Relaxed structures: NbMoSe4

Superlattices of NbMoSe4 and NbMoS4 were built with (0001) interfaces. Each has n planes of Se and then n of S, and n was varied. Each stands free: its atoms and lattice relaxed, so the two kinds of layer share one in-plane lattice. The two pure crystals are given unstrained, in the same structure.

NbMoSe2S2 (P3m1), 2 + 2 superlattice, relaxed in PBE+D3(BJ) (VASP):
{"group": "P3m1", "cell": {"a": 3.286, "c": 12.301}, "sites": [["Mo", "1c", "2/3", "1/3", 0.9898], ["Nb", "1b", "1/3", "2/3", 0.5109], ["S", "1b", "1/3", "2/3", 0.8679], ["S", "1c", "2/3", "1/3", 0.6363], ["Se", "1b", "1/3", "2/3", 0.1269], ["Se", "1c", "2/3", "1/3", 0.3683]]}

NbMoSe2S2 (P-6m2), 4 + 4 superlattice, relaxed in PBE+D3(BJ) (VASP):
{"group": "P-6m2", "cell": {"a": 3.285, "c": 24.644}, "sites": [["Mo", "1c", "1/3", "2/3", 0], ["Mo", "1d", "1/3", "2/3", 0.5], ["Nb", "2g", 0, 0, 0.2597], ["S", "2g", 0, 0, 0.4383], ["S", "2h", "1/3", "2/3", 0.3224], ["Se", "2g", 0, 0, 0.0678], ["Se", "2h", "1/3", "2/3", 0.1886]]}
